Computed properties of Ni2Ag2Sn3 (Amm2)

Ni2Ag2Sn3 was built from Ni2Cu2Sn3 (Cm; itself made from Cu by substitution) by replacing Cu by Ag.

Method
The geometry is from PBEsol (our DFT code, 420 eV cutoff) under symmetry constraints. Values from the machine-learned potential PET-OMat-S and r2SCAN (our DFT code) follow a separate relaxation.

Computing times, on virtual CPUs of a shared AMD EPYC server
Method | k-points | One run
PBEsol (our DFT code) | 9×9×9 | 97 s on 1 CPU
r2SCAN (our DFT code) | 9×9×9 | 1.8 min on 1 CPU
PET-OMat-S | n/a | under 1 s on 1 CPU
One run is the wall time to compute the 7-atom cell from scratch, at fixed geometry with those k-points, plus any analysis of its bands, orbitals and charges, which differs between methods.

A machine-learned potential finds that this structure, once disturbed, distorts and gains at least 99 meV per atom. The properties listed below are for a state with no moment on Ni. The density of states is a broadened average over interpolated bands, and can be 20% or more from the value at the Fermi level itself.

Structure
data_Ni2Ag2Sn3
_symmetry_space_group_name_H-M 'Amm2'
_symmetry_Int_Tables_number 38
_cell_length_a 3.922
_cell_length_b 3.958
_cell_length_c 16.737
_cell_angle_alpha 90
_cell_angle_beta 90
_cell_angle_gamma 90
loop_
_atom_site_label
_atom_site_fract_x
_atom_site_fract_y
_atom_site_fract_z
Ni1 0 0 0.3779
Ni2 0.5 0 0.8775
Ag1 0 0 0.1427
Ag2 0.5 0 0.2657
Sn1 0 0 0.9759
Sn2 0.5 0 0.5874
Sn3 0 0 0.7729

Stability
At 0 K, PBEsol finds no imaginary vibration at the zone centre, though PET-OMat-S finds it unstable, with imaginary vibration in a supercell of 28 atoms (down to 39i cm⁻¹). In PBEsol it is unstable against its elements.

Properties
Property | Method and value
Formation energy (eV/atom) | PBEsol gives 0.060, PET-OMat-S gives 0.083, r2SCAN gives 0.177
Volume per atom (Å³) | PBEsol gives 18.56, PET-OMat-S gives 19.53, r2SCAN gives 19.06
Bulk modulus (GPa) | PBEsol gives 90, PET-OMat-S gives 75, r2SCAN gives 80
Density of states at E_F (states/eV per atom) | PBEsol gives 0.52, r2SCAN gives 0.50

It has no band gap in PBEsol, and the states at the Fermi level are mainly Ni d and Sn p. VdW-DF2 in the program VASP disagrees on the volume per atom, giving 22.48 Å³.